Relaxed structures: AgGaS2

A uniaxial stress strained AgGaS2 along [001]. Positive strain is tensile. The atoms and the rest of the lattice relaxed, so that the only stress is the imposed one.

AgGaS2 (I-42d), relaxed in N12 (VASP):
{"group": "I-42d", "cell": {"a": 5.683, "c": 10.415}, "sites": [["Ag", "4a", 0, 0, 0], ["Ga", "4b", 0, 0, 0.5], ["S", "8d", 0.2115, 0.25, 0.625]]}

AgGaS2 (I-42d), -1.5% uniaxial strain along [001], relaxed in r2SCAN (our DFT code):
{"group": "I-42d", "cell": {"a": 5.79, "c": 10.236}, "sites": [["Ag", "4a", 0, 0, 0], ["Ga", "4b", 0, 0, 0.5], ["S", "8d", 0.2105, 0.25, 0.625]]}

AgGaS2 (I-42d), -1.5% uniaxial strain along [001], relaxed in PBEsol (our DFT code):
{"group": "I-42d", "cell": {"a": 5.685, "c": 10.34}, "sites": [["Ag", "4a", 0, 0, 0], ["Ga", "4b", 0, 0, 0.5], ["S", "8d", 0.218, 0.25, 0.625]]}

AgGaS2 (I-42d), -1.5% uniaxial strain along [001], relaxed in N12 (VASP):
{"group": "I-42d", "cell": {"a": 5.717, "c": 10.259}, "sites": [["Ag", "4a", 0, 0, 0], ["Ga", "4b", 0, 0, 0.5], ["S", "8d", 0.2113, 0.25, 0.625]]}

AgGaS2 (I-42d), -1.5% uniaxial strain along [001], relaxed in HSE06 (our DFT code):
{"group": "I-42d", "cell": {"a": 5.803, "c": 10.31}, "sites": [["Ag", "4a", 0, 0, 0], ["Ga", "4b", 0, 0, 0.5], ["S", "8d", 0.2091, 0.25, 0.625]]}

AgGaS2 (I-42d), -1.5% uniaxial strain along [001], relaxed in WC (SIESTA):
{"group": "I-42d", "cell": {"a": 5.739, "c": 10.303}, "sites": [["Ag", "4a", 0, 0, 0], ["Ga", "4b", 0, 0, 0.5], ["S", "8d", 0.219, 0.25, 0.625]]}

AgGaS2 (I-42d), -0.75% uniaxial strain along [001], relaxed in r2SCAN (our DFT code):
{"group": "I-42d", "cell": {"a": 5.773, "c": 10.314}, "sites": [["Ag", "4a", 0, 0, 0], ["Ga", "4b", 0, 0, 0.5], ["S", "8d", 0.2106, 0.25, 0.625]]}

AgGaS2 (I-42d), -0.75% uniaxial strain along [001], relaxed in PBEsol (our DFT code):
{"group": "I-42d", "cell": {"a": 5.668, "c": 10.419}, "sites": [["Ag", "4a", 0, 0, 0], ["Ga", "4b", 0, 0, 0.5], ["S", "8d", 0.2181, 0.25, 0.625]]}

AgGaS2 (I-42d), -0.75% uniaxial strain along [001], relaxed in N12 (VASP):
{"group": "I-42d", "cell": {"a": 5.7, "c": 10.337}, "sites": [["Ag", "4a", 0, 0, 0], ["Ga", "4b", 0, 0, 0.5], ["S", "8d", 0.2114, 0.25, 0.625]]}

AgGaS2 (I-42d), -0.75% uniaxial strain along [001], relaxed in HSE06 (our DFT code):
{"group": "I-42d", "cell": {"a": 5.786, "c": 10.388}, "sites": [["Ag", "4a", 0, 0, 0], ["Ga", "4b", 0, 0, 0.5], ["S", "8d", 0.2092, 0.25, 0.625]]}

AgGaS2 (I-42d), -0.75% uniaxial strain along [001], relaxed in WC (SIESTA):
{"group": "I-42d", "cell": {"a": 5.722, "c": 10.382}, "sites": [["Ag", "4a", 0, 0, 0], ["Ga", "4b", 0, 0, 0.5], ["S", "8d", 0.2191, 0.25, 0.625]]}

AgGaS2 (I-42d), +0.75% uniaxial strain along [001], relaxed in r2SCAN (our DFT code):
{"group": "I-42d", "cell": {"a": 5.739, "c": 10.47}, "sites": [["Ag", "4a", 0, 0, 0], ["Ga", "4b", 0, 0, 0.5], ["S", "8d", 0.2108, 0.25, 0.625]]}

AgGaS2 (I-42d), +0.75% uniaxial strain along [001], relaxed in PBEsol (our DFT code):
{"group": "I-42d", "cell": {"a": 5.635, "c": 10.576}, "sites": [["Ag", "4a", 0, 0, 0], ["Ga", "4b", 0, 0, 0.5], ["S", "8d", 0.2184, 0.25, 0.625]]}

AgGaS2 (I-42d), +0.75% uniaxial strain along [001], relaxed in N12 (VASP):
{"group": "I-42d", "cell": {"a": 5.667, "c": 10.493}, "sites": [["Ag", "4a", 0, 0, 0], ["Ga", "4b", 0, 0, 0.5], ["S", "8d", 0.2116, 0.25, 0.625]]}

AgGaS2 (I-42d), +0.75% uniaxial strain along [001], relaxed in HSE06 (our DFT code):
{"group": "I-42d", "cell": {"a": 5.752, "c": 10.545}, "sites": [["Ag", "4a", 0, 0, 0], ["Ga", "4b", 0, 0, 0.5], ["S", "8d", 0.2094, 0.25, 0.625]]}

AgGaS2 (I-42d), +0.75% uniaxial strain along [001], relaxed in WC (SIESTA):
{"group": "I-42d", "cell": {"a": 5.686, "c": 10.538}, "sites": [["Ag", "4a", 0, 0, 0], ["Ga", "4b", 0, 0, 0.5], ["S", "8d", 0.2194, 0.25, 0.625]]}

AgGaS2 (I-42d), +1.5% uniaxial strain along [001], relaxed in r2SCAN (our DFT code):
{"group": "I-42d", "cell": {"a": 5.722, "c": 10.548}, "sites": [["Ag", "4a", 0, 0, 0], ["Ga", "4b", 0, 0, 0.5], ["S", "8d", 0.2109, 0.25, 0.625]]}

AgGaS2 (I-42d), +1.5% uniaxial strain along [001], relaxed in PBEsol (our DFT code):
{"group": "I-42d", "cell": {"a": 5.618, "c": 10.655}, "sites": [["Ag", "4a", 0, 0, 0], ["Ga", "4b", 0, 0, 0.5], ["S", "8d", 0.2185, 0.25, 0.625]]}

AgGaS2 (I-42d), +1.5% uniaxial strain along [001], relaxed in LDA (VASP):
{"group": "I-42d", "cell": {"a": 5.551, "c": 10.588}, "sites": [["Ag", "4a", 0, 0, 0], ["Ga", "4b", 0, 0, 0.5], ["S", "8d", 0.22, 0.25, 0.625]]}

AgGaS2 (I-42d), +1.5% uniaxial strain along [001], relaxed in N12 (VASP):
{"group": "I-42d", "cell": {"a": 5.651, "c": 10.572}, "sites": [["Ag", "4a", 0, 0, 0], ["Ga", "4b", 0, 0, 0.5], ["S", "8d", 0.2117, 0.25, 0.625]]}

AgGaS2 (I-42d), +1.5% uniaxial strain along [001], relaxed in r2SCAN+D3(BJ) (our DFT code):
{"group": "I-42d", "cell": {"a": 5.695, "c": 10.472}, "sites": [["Ag", "4a", 0, 0, 0], ["Ga", "4b", 0, 0, 0.5], ["S", "8d", 0.2118, 0.25, 0.625]]}

AgGaS2 (I-42d), +1.5% uniaxial strain along [001], relaxed in HSE06 (our DFT code):
{"group": "I-42d", "cell": {"a": 5.736, "c": 10.624}, "sites": [["Ag", "4a", 0, 0, 0], ["Ga", "4b", 0, 0, 0.5], ["S", "8d", 0.2095, 0.25, 0.625]]}

AgGaS2 (I-42d), +1.5% uniaxial strain along [001], relaxed in WC (SIESTA):
{"group": "I-42d", "cell": {"a": 5.669, "c": 10.617}, "sites": [["Ag", "4a", 0, 0, 0], ["Ga", "4b", 0, 0, 0.5], ["S", "8d", 0.2196, 0.25, 0.625]]}

AgGaS2 (I-42d), +1.5% uniaxial strain along [001], other dimensions held, relaxed in r2SCAN (our DFT code):
{"group": "I-42d", "cell": {"a": 5.756, "c": 10.548}, "sites": [["Ag", "4a", 0, 0, 0], ["Ga", "4b", 0, 0, 0.5], ["S", "8d", 0.2101, 0.25, 0.625]]}

AgGaS2 (I-42d), +1.5% uniaxial strain along [001], other dimensions held, relaxed in PBEsol (our DFT code):
{"group": "I-42d", "cell": {"a": 5.652, "c": 10.655}, "sites": [["Ag", "4a", 0, 0, 0], ["Ga", "4b", 0, 0, 0.5], ["S", "8d", 0.2179, 0.25, 0.625]]}

AgGaS2 (I-42d), +1.5% uniaxial strain along [001], other dimensions held, relaxed in N12 (VASP):
{"group": "I-42d", "cell": {"a": 5.683, "c": 10.572}, "sites": [["Ag", "4a", 0, 0, 0], ["Ga", "4b", 0, 0, 0.5], ["S", "8d", 0.2109, 0.25, 0.625]]}

AgGaS2 (I-42d), +1.5% uniaxial strain along [001], other dimensions held, relaxed in HSE06 (our DFT code):
{"group": "I-42d", "cell": {"a": 5.769, "c": 10.624}, "sites": [["Ag", "4a", 0, 0, 0], ["Ga", "4b", 0, 0, 0.5], ["S", "8d", 0.2087, 0.25, 0.625]]}

AgGaS2 (I-42d), +1.5% uniaxial strain along [001], other dimensions held, relaxed in WC (SIESTA):
{"group": "I-42d", "cell": {"a": 5.703, "c": 10.617}, "sites": [["Ag", "4a", 0, 0, 0], ["Ga", "4b", 0, 0, 0.5], ["S", "8d", 0.2191, 0.25, 0.625]]}
